Relaxed structures: YbMgGe

One point defect at a time was put into YbMgGe: Mg-on-Ge antisite; Yb vacancy. The perfect cell has 24 atoms. Its lattice was held, and the atoms relaxed.

YbMgGe (Pnma), relaxed in r2SCAN:
{"group": "Pnma", "cell": {"a": 7.3, "b": 4.364, "c": 8.397}, "sites": [["Ge", "4c", 0.2381, 0.75, 0.3828], ["Mg", "4c", 0.1435, 0.25, 0.5615], ["Yb", "4c", 0.0238, 0.25, 0.18]]}

YbMgGe (Pnma), relaxed in PBEsol:
{"group": "Pnma", "cell": {"a": 7.197, "b": 4.333, "c": 8.371}, "sites": [["Ge", "4c", 0.2407, 0.75, 0.3811], ["Mg", "4c", 0.1457, 0.25, 0.5613], ["Yb", "4c", 0.0248, 0.25, 0.1806]]}

A neutral Mg-on-Ge antisite in YbMgGe (Pnma), 24-atom cell, relaxed in r2SCAN:
24
Lattice="-7.3003 4.3638 0 7.3003 4.3638 0 0 -4.3638 -8.397" pbc="T T T"
Mg -2.626 1.091 -7.928
Mg 4.713 1.091 -7.9
Ge -5.415 1.091 -7.43
Ge 1.899 1.091 -7.389
Yb -0.156 -1.16 -6.918
Yb -0.156 3.342 -6.918
Yb 3.432 3.199 -5.735
Yb -3.868 3.347 -5.735
Mg -1.736 1.091 -5.222
Ge 5.579 1.091 -5.213
Mg 1.102 1.091 -4.664
Mg 1.104 5.455 -4.693
Mg -1.022 -1.153 -3.646
Mg -1.022 3.335 -3.646
Ge -5.557 3.261 -3.177
Ge 1.743 3.285 -3.177
Yb 3.836 1.091 -2.704
Yb -3.501 1.091 -2.617
Yb 0.136 1.091 -1.572
Yb 0.17 5.455 -1.441
Ge -1.923 3.277 -0.997
Ge 5.377 3.268 -0.997
Mg -4.705 3.282 -0.524
Mg 2.595 3.264 -0.524

A neutral Mg-on-Ge antisite in YbMgGe (Pnma), 24-atom cell, relaxed in PBEsol:
24
Lattice="-7.197 4.3329 0 7.197 4.3329 0 0 -4.3329 -8.3714" pbc="T T T"
Mg -2.578 1.083 -7.915
Mg 4.65 1.083 -7.879
Ge -5.34 1.083 -7.384
Ge 1.836 1.083 -7.345
Yb -0.162 -1.164 -6.897
Yb -0.162 3.33 -6.897
Yb 3.364 3.167 -5.725
Yb -3.833 3.332 -5.725
Mg -1.725 1.083 -5.226
Ge 5.477 1.083 -5.209
Mg 1.096 5.416 -4.678
Mg 1.103 1.083 -4.642
Mg -1.015 -1.151 -3.637
Mg -1.015 3.318 -3.637
Ge -5.455 3.237 -3.159
Ge 1.742 3.263 -3.159
Yb 3.791 1.083 -2.691
Yb -3.442 1.083 -2.606
Yb 0.158 1.083 -1.555
Yb 0.177 5.416 -1.439
Ge 5.32 3.248 -1.007
Ge -1.877 3.252 -1.007
Mg 2.543 3.243 -0.517
Mg -4.654 3.256 -0.517

A neutral Yb vacancy in YbMgGe (Pnma), 24-atom cell, relaxed in r2SCAN:
23
Lattice="-7.3003 4.3638 0 7.3003 4.3638 0 0 -4.3638 -8.397" pbc="T T T"
Mg 4.703 1.091 -7.954
Mg -2.578 1.091 -7.877
Ge -5.366 1.091 -7.425
Ge 1.944 1.091 -7.402
Yb -0.142 -1.102 -6.846
Yb -0.142 3.284 -6.846
Yb -3.818 3.24 -5.709
Yb 3.482 3.306 -5.709
Ge -1.701 1.091 -5.306
Ge 5.553 1.091 -5.122
Mg 1.017 1.091 -4.734
Mg 1.09 5.455 -4.645
Mg -1.176 -0.976 -3.623
Mg -1.176 3.158 -3.623
Ge 1.645 3.221 -3.23
Ge -5.656 3.325 -3.23
Yb 3.782 1.091 -2.67
Yb 0.165 5.455 -1.561
Yb 0.179 1.091 -1.49
Ge 5.451 3.226 -0.913
Ge -1.849 3.32 -0.913
Mg -4.618 3.164 -0.627
Mg 2.682 3.382 -0.627

A neutral Yb vacancy in YbMgGe (Pnma), 24-atom cell, relaxed in PBEsol:
23
Lattice="-7.197 4.3329 0 7.197 4.3329 0 0 -4.3329 -8.3714" pbc="T T T"
Mg -2.534 1.083 -7.86
Mg 4.654 1.083 -7.922
Ge -5.306 1.083 -7.385
Ge 1.895 1.083 -7.362
Yb -0.148 -1.097 -6.824
Yb -0.148 3.264 -6.824
Yb -3.771 3.225 -5.702
Yb 3.426 3.274 -5.702
Ge -1.698 1.083 -5.3
Ge 5.46 1.083 -5.126
Mg 1.02 1.083 -4.719
Mg 1.087 5.416 -4.638
Mg -1.179 -0.97 -3.616
Mg -1.179 3.136 -3.616
Ge 1.646 3.202 -3.206
Ge -5.551 3.297 -3.206
Yb 3.737 1.083 -2.664
Yb 0.174 5.416 -1.563
Yb 0.187 1.083 -1.486
Ge 5.395 3.203 -0.923
Ge -1.802 3.296 -0.923
Mg -4.572 3.155 -0.607
Mg 2.625 3.345 -0.607
